Relaxed structures: Ga2AlSb3

The Al and Ga atoms of Ga2AlSb3 were arranged in different patterns on the sites that they share. All patterns used one cell of 12 atoms with 6 of these sites, and the atoms and the lattice relaxed.

Ga2AlSb3 (Cm), Cm order, relaxed in r2SCAN (VASP):
{"group": "Cm", "cell": {"a": 7.533, "b": 13.046, "c": 7.534, "beta": 109.49}, "sites": [["Al", "4b", 0.3331, 0.1667, 0.0002], ["Ga", "2a", 0.3331, 0.5, 0], ["Ga", "2a", 0.3337, 0, 0.5006], ["Ga", "4b", 0.3333, 0.3337, 0.5005], ["Sb", "2a", 0.4584, 0.5, 0.3747], ["Sb", "2a", 0.4593, 0, 0.8749], ["Sb", "4b", 0.4574, 0.3341, 0.8747], ["Sb", "4b", 0.4587, 0.1668, 0.3765]]}

Ga2AlSb3 (Cm), Cm order, relaxed in PBEsol (GPAW):
{"group": "Cm", "cell": {"a": 7.502, "b": 12.99, "c": 7.505, "beta": 109.49}, "sites": [["Al", "4b", 0.3332, 0.1668, 0.0001], ["Ga", "2a", 0.3332, 0.5, 0.0003], ["Ga", "2a", 0.3336, 0, 0.5006], ["Ga", "4b", 0.3332, 0.3337, 0.5006], ["Sb", "2a", 0.4584, 0.5, 0.3748], ["Sb", "2a", 0.4593, 0, 0.8749], ["Sb", "4b", 0.4576, 0.3341, 0.8747], ["Sb", "4b", 0.4585, 0.1668, 0.3762]]}
